Relaxed structures: Zr3InC

In Zr3InC, every In atom was replaced by Zn, Ga or Cd. Each began in the structure of Zr3InC, and the atoms and the lattice relaxed within its symmetry.

Zr3InC (Pm-3m), relaxed in LDA (GPAW):
{"group": "Pm-3m", "cell": {"a": 4.483}, "sites": [["C", "1b", 0.5, 0.5, 0.5], ["In", "1a", 0, 0, 0], ["Zr", "3c", 0, 0.5, 0.5]]}

Zr3InC (Pm-3m), relaxed in r2SCAN-L (VASP):
{"group": "Pm-3m", "cell": {"a": 4.571}, "sites": [["C", "1b", 0.5, 0.5, 0.5], ["In", "1a", 0, 0, 0], ["Zr", "3c", 0, 0.5, 0.5]]}

Zr3InC (Pm-3m), relaxed in r2SCAN+rVV10 (VASP):
{"group": "Pm-3m", "cell": {"a": 4.559}, "sites": [["C", "1b", 0.5, 0.5, 0.5], ["In", "1a", 0, 0, 0], ["Zr", "3c", 0, 0.5, 0.5]]}

Zr3InC (Pm-3m), relaxed in HSE03 (our DFT code):
{"group": "Pm-3m", "cell": {"a": 4.553}, "sites": [["C", "1b", 0.5, 0.5, 0.5], ["In", "1a", 0, 0, 0], ["Zr", "3c", 0, 0.5, 0.5]]}

Zr3ZnC (Pm-3m), relaxed in PBEsol (our DFT code):
{"group": "Pm-3m", "cell": {"a": 4.469}, "sites": [["C", "1b", 0.5, 0.5, 0.5], ["Zn", "1a", 0, 0, 0], ["Zr", "3c", 0, 0.5, 0.5]]}

Zr3ZnC (Pm-3m), relaxed in LDA (GPAW):
{"group": "Pm-3m", "cell": {"a": 4.427}, "sites": [["C", "1b", 0.5, 0.5, 0.5], ["Zn", "1a", 0, 0, 0], ["Zr", "3c", 0, 0.5, 0.5]]}

Zr3ZnC (Pm-3m), relaxed in r2SCAN-L (VASP):
{"group": "Pm-3m", "cell": {"a": 4.508}, "sites": [["C", "1b", 0.5, 0.5, 0.5], ["Zn", "1a", 0, 0, 0], ["Zr", "3c", 0, 0.5, 0.5]]}

Zr3ZnC (Pm-3m), relaxed in r2SCAN+rVV10 (VASP):
{"group": "Pm-3m", "cell": {"a": 4.5}, "sites": [["C", "1b", 0.5, 0.5, 0.5], ["Zn", "1a", 0, 0, 0], ["Zr", "3c", 0, 0.5, 0.5]]}

Zr3ZnC (Pm-3m), relaxed in HSE06 (our DFT code):
{"group": "Pm-3m", "cell": {"a": 4.5}, "sites": [["C", "1b", 0.5, 0.5, 0.5], ["Zn", "1a", 0, 0, 0], ["Zr", "3c", 0, 0.5, 0.5]]}

Zr3ZnC (Pm-3m), relaxed in HSE03 (our DFT code):
{"group": "Pm-3m", "cell": {"a": 4.503}, "sites": [["C", "1b", 0.5, 0.5, 0.5], ["Zn", "1a", 0, 0, 0], ["Zr", "3c", 0, 0.5, 0.5]]}

Zr3GaC (Pm-3m), unstable to distortion according to a learned potential, relaxed in LDA (GPAW):
{"group": "Pm-3m", "cell": {"a": 4.422}, "sites": [["C", "1b", 0.5, 0.5, 0.5], ["Ga", "1a", 0, 0, 0], ["Zr", "3c", 0, 0.5, 0.5]]}

Zr3GaC (Pm-3m), unstable to distortion according to a learned potential, relaxed in r2SCAN-L (VASP):
{"group": "Pm-3m", "cell": {"a": 4.499}, "sites": [["C", "1b", 0.5, 0.5, 0.5], ["Ga", "1a", 0, 0, 0], ["Zr", "3c", 0, 0.5, 0.5]]}

Zr3GaC (Pm-3m), unstable to distortion according to a learned potential, relaxed in r2SCAN+rVV10 (VASP):
{"group": "Pm-3m", "cell": {"a": 4.49}, "sites": [["C", "1b", 0.5, 0.5, 0.5], ["Ga", "1a", 0, 0, 0], ["Zr", "3c", 0, 0.5, 0.5]]}

Zr3GaC (Pm-3m), unstable to distortion according to a learned potential, relaxed in HSE03 (our DFT code):
{"group": "Pm-3m", "cell": {"a": 4.487}, "sites": [["C", "1b", 0.5, 0.5, 0.5], ["Ga", "1a", 0, 0, 0], ["Zr", "3c", 0, 0.5, 0.5]]}

Zr3CdC (Pm-3m), relaxed in r2SCAN (our DFT code):
{"group": "Pm-3m", "cell": {"a": 4.565}, "sites": [["C", "1b", 0.5, 0.5, 0.5], ["Cd", "1a", 0, 0, 0], ["Zr", "3c", 0, 0.5, 0.5]]}

Zr3CdC (Pm-3m), relaxed in PBEsol (our DFT code):
{"group": "Pm-3m", "cell": {"a": 4.523}, "sites": [["C", "1b", 0.5, 0.5, 0.5], ["Cd", "1a", 0, 0, 0], ["Zr", "3c", 0, 0.5, 0.5]]}

Zr3CdC (Pm-3m), relaxed in LDA (GPAW):
{"group": "Pm-3m", "cell": {"a": 4.479}, "sites": [["C", "1b", 0.5, 0.5, 0.5], ["Cd", "1a", 0, 0, 0], ["Zr", "3c", 0, 0.5, 0.5]]}

Zr3CdC (Pm-3m), relaxed in r2SCAN-L (VASP):
{"group": "Pm-3m", "cell": {"a": 4.569}, "sites": [["C", "1b", 0.5, 0.5, 0.5], ["Cd", "1a", 0, 0, 0], ["Zr", "3c", 0, 0.5, 0.5]]}

Zr3CdC (Pm-3m), relaxed in r2SCAN+rVV10 (VASP):
{"group": "Pm-3m", "cell": {"a": 4.556}, "sites": [["C", "1b", 0.5, 0.5, 0.5], ["Cd", "1a", 0, 0, 0], ["Zr", "3c", 0, 0.5, 0.5]]}

Zr3CdC (Pm-3m), relaxed in HSE06 (our DFT code):
{"group": "Pm-3m", "cell": {"a": 4.552}, "sites": [["C", "1b", 0.5, 0.5, 0.5], ["Cd", "1a", 0, 0, 0], ["Zr", "3c", 0, 0.5, 0.5]]}

Zr3CdC (Pm-3m), relaxed in HSE03 (our DFT code):
{"group": "Pm-3m", "cell": {"a": 4.555}, "sites": [["C", "1b", 0.5, 0.5, 0.5], ["Cd", "1a", 0, 0, 0], ["Zr", "3c", 0, 0.5, 0.5]]}

Zr3CdC (Pm-3m), held on the lattice of Zr3InC, relaxed in r2SCAN (our DFT code):
{"group": "Pm-3m", "cell": {"a": 4.568}, "sites": [["C", "1b", 0.5, 0.5, 0.5], ["Cd", "1a", 0, 0, 0], ["Zr", "3c", 0, 0.5, 0.5]]}

Zr3CdC (Pm-3m), held on the lattice of Zr3InC, relaxed in PBEsol (our DFT code):
{"group": "Pm-3m", "cell": {"a": 4.526}, "sites": [["C", "1b", 0.5, 0.5, 0.5], ["Cd", "1a", 0, 0, 0], ["Zr", "3c", 0, 0.5, 0.5]]}

Zr3CdC (Pm-3m), held on the lattice of Zr3InC, relaxed in LDA (GPAW):
{"group": "Pm-3m", "cell": {"a": 4.483}, "sites": [["C", "1b", 0.5, 0.5, 0.5], ["Cd", "1a", 0, 0, 0], ["Zr", "3c", 0, 0.5, 0.5]]}

Zr3CdC (Pm-3m), held on the lattice of Zr3InC, relaxed in r2SCAN-L (VASP):
{"group": "Pm-3m", "cell": {"a": 4.571}, "sites": [["C", "1b", 0.5, 0.5, 0.5], ["Cd", "1a", 0, 0, 0], ["Zr", "3c", 0, 0.5, 0.5]]}

Zr3CdC (Pm-3m), held on the lattice of Zr3InC, relaxed in r2SCAN+rVV10 (VASP):
{"group": "Pm-3m", "cell": {"a": 4.559}, "sites": [["C", "1b", 0.5, 0.5, 0.5], ["Cd", "1a", 0, 0, 0], ["Zr", "3c", 0, 0.5, 0.5]]}

Zr3CdC (Pm-3m), held on the lattice of Zr3InC, relaxed in HSE06 (our DFT code):
{"group": "Pm-3m", "cell": {"a": 4.55}, "sites": [["C", "1b", 0.5, 0.5, 0.5], ["Cd", "1a", 0, 0, 0], ["Zr", "3c", 0, 0.5, 0.5]]}

Zr3CdC (Pm-3m), held on the lattice of Zr3InC, relaxed in HSE03 (our DFT code):
{"group": "Pm-3m", "cell": {"a": 4.553}, "sites": [["C", "1b", 0.5, 0.5, 0.5], ["Cd", "1a", 0, 0, 0], ["Zr", "3c", 0, 0.5, 0.5]]}
